Computed properties of ZnPbBi2 (P4/mmm)

This crystal was modelled from ZnSnBi2 (P4/mmm; itself made from TlBi by substitution) by replacing Sn by Pb.

Method
VASP relaxed the cell in PBEsol, with PBE PAW potentials (Zn, Pb_d, Bi_d), a 500 eV cutoff, Gaussian smearing of 0.1 eV. That geometry also served for all-electron PBE+SOC (FLEUR).

Computing times, on virtual CPUs of a shared server
Method | k-points | One run
PBEsol (VASP) | 10×10×6 | not given
PBE+SOC (FLEUR) | 10×10×6 | 15 min on 2 CPUs
r2SCAN (VASP) | 10×10×6 | not given
One run is the wall time to compute the 4-atom cell from scratch, at fixed geometry with those k-points, plus any analysis of its bands, orbitals and charges, which differs between methods.

A machine-learned potential finds that this structure, once disturbed, distorts and gains at least 21 meV per atom. The density of states is a broadened average over interpolated bands, and can be 20% or more from the value at the Fermi level itself. The Fermi velocity is from interpolated bands, which at times puts it 10 to 20% too low.

Structure
The crystal is tetragonal (P4/mmm). Its primitive cell in extended XYZ format, in Å:
4
Lattice="3.9045 0 0 0 3.9045 0 0 0 7.042" pbc="T T T"
Zn 0 0 3.521
Pb 0 0 0
Bi 1.952 1.952 1.963
Bi 1.952 1.952 5.079

Properties
Formation energy (eV/atom): PBEsol gives 0.131
Volume per atom (Å³): PBEsol gives 26.84
Density of states at E_F (states/eV per atom): PBEsol gives 0.50, PBE+SOC gives 0.53
Mean Fermi velocity (10⁵ m/s): PBEsol gives 10.0, PBE+SOC gives 8.4

It has no band gap in PBEsol. Local-orbital PBE in the program SIESTA disagrees on the volume per atom, giving 28.98 Å³. The machine-learned potential PET-MAD-S 1.6 has no result, as it relaxes the crystal to another structure.

Stability
In PBEsol it is unstable against its elements.